Relaxed structures: Cd2HgZn2S5

In Cd2HgZn2S5, one Zn atom in 8 (site 2 of 2) was replaced by Cu, Ga or Ag. All runs used one cell of 40 atoms, in which the atoms and the lattice relaxed.

Cu substituting for Zn (site 2 of 2) in Cd2HgZn2S5 (R3m), 1 in 8, spin-polarized, relaxed in r2SCAN:
{"group": "R3m", "cell": {"a": 8.007, "c": 49.641}, "sites": [["Cd", "3a", 0, 0, 0.3633], ["Cd", "3a", 0, 0, 0.505], ["Cd", "9b", 0.0013, 0.5006, 0.3626], ["Cd", "9b", 0.1676, 0.3351, 0.8391], ["Cu", "3a", 0, 0, 0.2357], ["Hg", "3a", 0, 0, 0.7691], ["Hg", "9b", 0.0021, 0.501, 0.768], ["S", "3a", 0, 0, 0.0103], ["S", "3a", 0, 0, 0.2816], ["S", "3a", 0, 0, 0.4139], ["S", "3a", 0, 0, 0.5558], ["S", "3a", 0, 0, 0.8195], ["S", "9b", 0.0008, 0.5004, 0.8187], ["S", "9b", 0.0018, 0.5009, 0.0097], ["S", "9b", 0.0021, 0.5011, 0.4135], ["S", "9b", 0.1668, 0.3335, 0.6163], ["S", "9b", 0.1676, 0.3352, 0.8899], ["Zn", "3a", 0, 0, 0.9633], ["Zn", "9b", 0.0004, 0.5002, 0.9627], ["Zn", "9b", 0.1681, 0.3363, 0.5692]]}

Cu substituting for Zn (site 2 of 2) in Cd2HgZn2S5 (R3m), 1 in 8, spin-polarized, relaxed in PBEsol:
{"group": "R3m", "cell": {"a": 7.93, "c": 49.307}, "sites": [["Cd", "3a", 0, 0, 0.4949], ["Cd", "3a", 0, 0, 0.6368], ["Cd", "9b", 0.0006, 0.5003, 0.4941], ["Cd", "9b", 0.1671, 0.3341, 0.9706], ["Cu", "3a", 0, 0, 0.7644], ["Hg", "3a", 0, 0, 0.2313], ["Hg", "9b", 0.1673, 0.3345, 0.5651], ["S", "3a", 0, 0, 0.181], ["S", "3a", 0, 0, 0.4443], ["S", "3a", 0, 0, 0.5861], ["S", "3a", 0, 0, 0.7182], ["S", "3a", 0, 0, 0.9897], ["S", "9b", 0, 0.5, 0.7171], ["S", "9b", 0.0045, 0.5022, 0.4437], ["S", "9b", 0.1671, 0.3343, 0.5147], ["S", "9b", 0.1672, 0.3344, 0.3233], ["S", "9b", 0.1672, 0.3345, 0.9197], ["Zn", "3a", 0, 0, 0.0369], ["Zn", "9b", 0.0039, 0.502, 0.7643], ["Zn", "9b", 0.1681, 0.3362, 0.3706]]}

Ga substituting for Zn (site 2 of 2) in Cd2HgZn2S5 (R3m), 1 in 8, relaxed in r2SCAN:
{"group": "R3m", "cell": {"a": 8.051, "c": 49.907}, "sites": [["Cd", "3a", 0, 0, 0.4957], ["Cd", "3a", 0, 0, 0.6366], ["Cd", "9b", 0.0004, 0.5002, 0.4959], ["Cd", "9b", 0.1667, 0.3335, 0.9701], ["Ga", "3a", 0, 0, 0.7643], ["Hg", "3a", 0, 0, 0.2322], ["Hg", "9b", 0.167, 0.3339, 0.5658], ["S", "3a", 0, 0, 0.1811], ["S", "3a", 0, 0, 0.4443], ["S", "3a", 0, 0, 0.5863], ["S", "3a", 0, 0, 0.7173], ["S", "3a", 0, 0, 0.9897], ["S", "9b", 0.0001, 0.5, 0.7169], ["S", "9b", 0.0003, 0.5001, 0.1813], ["S", "9b", 0.1669, 0.3338, 0.9197], ["S", "9b", 0.167, 0.334, 0.3231], ["S", "9b", 0.1678, 0.3356, 0.7775], ["Zn", "3a", 0, 0, 0.036], ["Zn", "9b", 0.0048, 0.5024, 0.036], ["Zn", "9b", 0.1683, 0.3366, 0.0968]]}

Ga substituting for Zn (site 2 of 2) in Cd2HgZn2S5 (R3m), 1 in 8, relaxed in PBEsol:
{"group": "R3m", "cell": {"a": 7.993, "c": 49.437}, "sites": [["Cd", "3a", 0, 0, 0.3635], ["Cd", "3a", 0, 0, 0.5043], ["Cd", "9b", 0.0001, 0.5, 0.3633], ["Cd", "9b", 0.1669, 0.3338, 0.8373], ["Ga", "3a", 0, 0, 0.2355], ["Hg", "3a", 0, 0, 0.7677], ["Hg", "9b", 0.0005, 0.5002, 0.7674], ["S", "3a", 0, 0, 0.0106], ["S", "3a", 0, 0, 0.2831], ["S", "3a", 0, 0, 0.4139], ["S", "3a", 0, 0, 0.5556], ["S", "3a", 0, 0, 0.8187], ["S", "9b", 0.0004, 0.5002, 0.4138], ["S", "9b", 0.0005, 0.5003, 0.0105], ["S", "9b", 0.0039, 0.5019, 0.5556], ["S", "9b", 0.1667, 0.3335, 0.6166], ["S", "9b", 0.1669, 0.3337, 0.1519], ["Zn", "3a", 0, 0, 0.964], ["Zn", "9b", 0.0032, 0.5016, 0.2364], ["Zn", "9b", 0.1689, 0.3377, 0.2973]]}

Ag substituting for Zn (site 2 of 2) in Cd2HgZn2S5 (R3m), 1 in 8, spin-polarized, relaxed in r2SCAN:
{"group": "R3m", "cell": {"a": 8.035, "c": 49.859}, "sites": [["Ag", "3a", 0, 0, 0.2343], ["Cd", "3a", 0, 0, 0.3626], ["Cd", "3a", 0, 0, 0.5057], ["Cd", "9b", 0.006, 0.503, 0.5047], ["Cd", "9b", 0.1676, 0.3352, 0.6963], ["Hg", "3a", 0, 0, 0.7658], ["Hg", "9b", 0.1679, 0.3358, 0.1021], ["S", "3a", 0, 0, 0.0101], ["S", "3a", 0, 0, 0.2852], ["S", "3a", 0, 0, 0.4137], ["S", "3a", 0, 0, 0.5562], ["S", "3a", 0, 0, 0.8165], ["S", "9b", 0, 0.5, 0.819], ["S", "9b", 0.0006, 0.5003, 0.2832], ["S", "9b", 0.0177, 0.5088, 0.5549], ["S", "9b", 0.1674, 0.3347, 0.3441], ["S", "9b", 0.169, 0.338, 0.7471], ["Zn", "3a", 0, 0, 0.9631], ["Zn", "9b", 0.0012, 0.5006, 0.9636], ["Zn", "9b", 0.1684, 0.3368, 0.5695]]}

Ag substituting for Zn (site 2 of 2) in Cd2HgZn2S5 (R3m), 1 in 8, spin-polarized, relaxed in PBEsol:
{"group": "R3m", "cell": {"a": 7.965, "c": 49.476}, "sites": [["Ag", "3a", 0, 0, 0.7653], ["Cd", "3a", 0, 0, 0.4944], ["Cd", "3a", 0, 0, 0.6374], ["Cd", "9b", 0.0019, 0.501, 0.6369], ["Cd", "9b", 0.1695, 0.3391, 0.8286], ["Hg", "3a", 0, 0, 0.2341], ["Hg", "9b", 0.0027, 0.5013, 0.2313], ["S", "3a", 0, 0, 0.1835], ["S", "3a", 0, 0, 0.4439], ["S", "3a", 0, 0, 0.5863], ["S", "3a", 0, 0, 0.7148], ["S", "3a", 0, 0, 0.9898], ["S", "9b", 0, 0.5, 0.1811], ["S", "9b", 0.0018, 0.5009, 0.9891], ["S", "9b", 0.0045, 0.5023, 0.5862], ["S", "9b", 0.167, 0.3339, 0.0502], ["S", "9b", 0.174, 0.3481, 0.7785], ["Zn", "3a", 0, 0, 0.037], ["Zn", "9b", 0.0037, 0.5018, 0.764], ["Zn", "9b", 0.1676, 0.3351, 0.3697]]}
